Relaxed structures: HfS2

Shear strain was applied to HfS2 between [1-100] and [11-20]. The strain is the decrease of the right angle between them, in hundredths of a radian. Only the atoms relaxed in the strained cells.

HfS2 (P-3m1), +1.5% shear strain between [1-100] and [11-20], relaxed in r2SCAN+D3(BJ) (our DFT code):
{"group": "P-1", "cell": {"a": 3.606, "b": 3.63, "c": 5.876, "alpha": 90.0, "beta": 90.0, "gamma": 119.35}, "sites": [["Hf", "1a", 0, 0, 0], ["S", "2i", 0.3334, 0.6649, 0.7556]]}

HfS2 (P-3m1), +1.5% shear strain between [1-100] and [11-20], relaxed in rVV10 (VASP):
{"group": "P-1", "cell": {"a": 3.642, "b": 3.666, "c": 5.842, "alpha": 90.0, "beta": 90.0, "gamma": 119.35}, "sites": [["Hf", "1a", 0, 0, 0], ["S", "2i", 0.3334, 0.6649, 0.7512]]}

HfS2 (P-3m1), +1.5% shear strain between [1-100] and [11-20], relaxed in r2SCAN+rVV10 (our DFT code):
{"group": "P-1", "cell": {"a": 3.607, "b": 3.631, "c": 5.879, "alpha": 90.0, "beta": 90.0, "gamma": 119.35}, "sites": [["Hf", "1a", 0, 0, 0], ["S", "2i", 0.3334, 0.6649, 0.7554]]}

HfS2 (P-3m1), +3% shear strain between [1-100] and [11-20], relaxed in r2SCAN+D3(BJ) (our DFT code):
{"group": "P-1", "cell": {"a": 3.582, "b": 3.63, "c": 5.876, "alpha": 90.0, "beta": 90.0, "gamma": 118.71}, "sites": [["Hf", "1a", 0, 0, 0], ["S", "2i", 0.3335, 0.6632, 0.7556]]}

HfS2 (P-3m1), +3% shear strain between [1-100] and [11-20], relaxed in rVV10 (VASP):
{"group": "P-1", "cell": {"a": 3.618, "b": 3.666, "c": 5.842, "alpha": 90.0, "beta": 90.0, "gamma": 118.71}, "sites": [["Hf", "1a", 0, 0, 0], ["S", "2i", 0.3335, 0.6633, 0.7512]]}

HfS2 (P-3m1), +3% shear strain between [1-100] and [11-20], relaxed in r2SCAN+rVV10 (our DFT code):
{"group": "P-1", "cell": {"a": 3.583, "b": 3.631, "c": 5.879, "alpha": 90.0, "beta": 90.0, "gamma": 118.71}, "sites": [["Hf", "1a", 0, 0, 0], ["S", "2i", 0.3335, 0.6632, 0.7554]]}

HfS2 (P-3m1), +4.5% shear strain between [1-100] and [11-20], relaxed in r2SCAN+D3(BJ) (our DFT code):
{"group": "P-1", "cell": {"a": 3.559, "b": 3.63, "c": 5.876, "alpha": 90.0, "beta": 90.0, "gamma": 118.05}, "sites": [["Hf", "1a", 0, 0, 0], ["S", "2i", 0.3338, 0.6615, 0.7556]]}

HfS2 (P-3m1), +4.5% shear strain between [1-100] and [11-20], relaxed in rVV10 (VASP):
{"group": "P-1", "cell": {"a": 3.594, "b": 3.667, "c": 5.842, "alpha": 90.0, "beta": 90.0, "gamma": 118.05}, "sites": [["Hf", "1a", 0, 0, 0], ["S", "2i", 0.3338, 0.6616, 0.7512]]}

HfS2 (P-3m1), +4.5% shear strain between [1-100] and [11-20], relaxed in r2SCAN+rVV10 (our DFT code):
{"group": "P-1", "cell": {"a": 3.56, "b": 3.631, "c": 5.879, "alpha": 90.0, "beta": 90.0, "gamma": 118.05}, "sites": [["Hf", "1a", 0, 0, 0], ["S", "2i", 0.3338, 0.6615, 0.7554]]}
